Relaxed structures: CdSiP2

One point defect at a time was put into CdSiP2: Cd-on-P antisite (next to 1 Cd and 3 Si); Cu interstitial. The perfect cell has 36 atoms. Its lattice was held, and the atoms relaxed.

CdSiP2 (P3m1), relaxed in LDA (GPAW):
{"group": "P3m1", "cell": {"a": 3.834, "c": 6.522}, "sites": [["Cd", "1a", 0, 0, 0.5009], ["P", "1a", 0, 0, 0.8851], ["P", "1b", "1/3", "2/3", 0.348], ["Si", "1b", "1/3", "2/3", 0.016]]}

A neutral Cd-on-P antisite (next to 1 Cd and 3 Si) in CdSiP2 (P3m1), 36-atom cell, relaxed in LDA (GPAW):
{"group": "R3m", "cell": {"a": 11.501, "c": 19.565}, "sites": [["Cd", "3a", 0, 0, 0.1629], ["Cd", "3a", 0, 0, 0.5036], ["Cd", "3a", 0, 0, 0.704], ["Cd", "3a", 0, 0, 0.8516], ["Cd", "18c", 0.0013, 0.3396, 0.831], ["P", "3a", 0, 0, 0.0343], ["P", "3a", 0, 0, 0.3732], ["P", "9b", 0.217, 0.4339, 0.5475], ["P", "9b", 0.2208, 0.1104, 0.216], ["P", "9b", 0.221, 0.4419, 0.2216], ["P", "18c", 0.0094, 0.3363, 0.0372], ["Si", "9b", 0.2136, 0.4272, 0.3332], ["Si", "9b", 0.2203, 0.1101, 0.3269], ["Si", "9b", 0.221, 0.4421, 0.6585]]}

A neutral Cu interstitial in CdSiP2 (P3m1), 36-atom cell, relaxed in LDA (GPAW):
37
Lattice="0 -6.6401 -6.5216 5.7505 3.3201 -6.5216 5.7505 -3.3201 6.5216" pbc="T T T"
Cd 6.156 -3.452 -9.703
P 5.795 -3.376 -7.238
Si 9.629 -5.61 -6.451
Si 1.957 -5.526 -6.451
Si 5.762 -5.584 -6.386
Si 7.687 -2.299 -6.415
Si 3.808 -2.227 -6.415
Si 5.809 1.097 -6.415
Cu 0.019 -4.463 -4.377
P 9.771 -5.882 -4.3
P 2.122 -5.267 -4.3
P 7.544 -2.437 -4.26
P 3.763 -2.035 -4.26
P 5.997 1.04 -4.26
P 5.674 -5.568 -4.221
Cd 3.771 -6.774 -3.242
Cd 7.643 -6.557 -3.242
Cd 9.328 -3.643 -3.181
Cd 5.513 -3.348 -3.237
Cd 1.825 -2.974 -3.181
Cd 7.802 -0.264 -3.238
Cd 3.984 0.18 -3.237
P 3.841 -6.685 -0.746
P 7.683 -6.663 -0.746
P 9.572 -3.368 -0.716
P 1.939 -3.323 -0.716
P 5.746 -3.335 -0.737
P 7.678 -0.066 -0.737
P 3.881 -0.027 -0.737
Si 5.719 -5.572 0.071
Si 3.866 -2.247 0.136
Si 7.675 -2.237 0.135
P 5.415 -5.559 2.222
P 3.893 -2.334 2.301
P 7.733 -2.168 2.301
Cd 5.891 -3.377 3.28
P 5.781 -3.361 5.776
